Relaxed structures: MoSeTe

In MoSeTe, every Mo atom was replaced by Nb, W or Re. Each began in the structure of MoSeTe, and the atoms and the lattice relaxed within its symmetry.

NbSeTe (R3m), held on the lattice of MoSeTe, relaxed in PBE+D3(BJ) (GPAW):
{"group": "R3m", "cell": {"a": 3.39, "c": 19.674}, "sites": [["Nb", "3a", 0, 0, 0.3383], ["Se", "3a", 0, 0, 0.756], ["Te", "3a", 0, 0, 0.572]]}
